Computed properties of Ga6Se2Te7 (C2/m)

Ga6Se2Te7 was built from Sb6Se2Te7 (C2/m; itself made from Sb2Te3 by substitution) by replacing Sb by Bi, then replacing Bi by Ga.

VASP relaxed the cell in r2SCAN+D3(BJ), with PBE PAW potentials (Ga_d, Se, Te), a 450 eV cutoff, Gaussian smearing of 0.1 eV. That geometry also served for LDA (GPAW). A copy was also relaxed with rev-vdW-DF2 (VASP).

Computing times, on virtual CPUs of a shared Intel Xeon server
Method | k-points | One run
r2SCAN+D3(BJ) (VASP) | 6×6×4 | not given
r2SCAN+D3(BJ) (GPAW) | 6×6×4 | 4.5 min on 8 CPUs
rev-vdW-DF2 (VASP) | 6×6×4 | not given
LDA (GPAW) | 6×6×4 | 5.6 min on 2 CPUs
r2SCAN+rVV10 (VASP) | 6×6×4 | not given
HSE06 (VASP) | 3×3×2 | not given
One run is the wall time to compute the 15-atom cell from scratch, at fixed geometry with those k-points, plus any analysis of its bands, orbitals and charges, which differs between methods.

A machine-learned potential finds that this structure, once disturbed, distorts and gains at least 31 meV per atom. The density of states is a broadened average over interpolated bands, and can be 20% or more from the value at the Fermi level itself.

data_Ga6Se2Te7
_symmetry_space_group_name_H-M 'C2/m'
_symmetry_Int_Tables_number 12
_cell_length_a 6.884
_cell_length_b 11.911
_cell_length_c 9.601
_cell_angle_alpha 90
_cell_angle_beta 104.26
_cell_angle_gamma 90
loop_
_atom_site_label
_atom_site_fract_x
_atom_site_fract_y
_atom_site_fract_z
Se1 0.2184 0 0.6604
Ga1 0.3914 0.3436 0.2046
Ga2 0.4208 0 0.1971
Te1 0.284 0.1662 0.347
Te2 0 0.3358 0
Te3 0 0 0

Method | Formation energy (eV/atom) | Volume per atom (Å³) | Density of states within 0.4 eV of E_F (states/eV per atom)
r2SCAN+D3(BJ) | −0.287 | 25.43 | 0.33
rev-vdW-DF2 | −0.233 | 25.64 | 0.38
LDA | n/a | n/a | 0.40

It has no band gap in r2SCAN+D3(BJ), and the states at the Fermi level are mainly Te p.